Computed properties of TaNb3N4Br4 (P3m1)

This crystal was derived from NbNBr (P3m1; itself made from NbSe2 by substitution) by replacing 25% of the Nb by Ta in an ordered pattern.

We optimised the atoms and lattice with plane-wave PBE+D3(BJ) in VASP, keeping the symmetry.

Computing times, on virtual CPUs of a shared server
Method | k-points | One run
PBE+D3(BJ) (VASP) | 12×12×2 | 2.7 min on 4 CPUs
SCAN (VASP) | 12×12×2 | 40 min on 4 CPUs
One run is the wall time to compute the 12-atom cell from scratch, at fixed geometry with those k-points, plus any analysis of its bands, orbitals and charges, which differs between methods.

The density of states is a broadened average over interpolated bands, and can be 20% or more from the value at the Fermi level itself. The formation energy's elemental references include the Br2 molecule.

Property | PBE+D3(BJ)
Formation energy (eV/atom) | −0.560
Volume per atom (Å³) | 17.16
Density of states within 0.4 eV of E_F (states/eV per atom) | 0.47

It has no band gap in PBE+D3(BJ), and the states at the Fermi level are mainly Nb d. Local-orbital LDA in the program SIESTA disagrees on the formation energy, giving −0.985 eV/atom.

Its PBE+D3(BJ) energy of mixing from NbNBr and TaNBr in the P3m1 structure is −9 meV/atom.

The crystal is trigonal, P3m1 (No. 156), with a = 3.273 Å, c = 22.198 Å. Its sites are N 1a (0, 0, 0.2748), 1c (2/3, 1/3, 0.1007), 1a (0, 0, 0.2019), 1b (1/3, 2/3, 0.5327); Br 1c (2/3, 1/3, 0.9715), 1a (0, 0, 0.6560), 1a (0, 0, 0.8255), 1b (1/3, 2/3, 0.4034); Ta 1b (1/3, 2/3, 0.0650); Nb 1b (1/3, 2/3, 0.2343), 1c (2/3, 1/3, 0.4945), 1b (1/3, 2/3, 0.7396).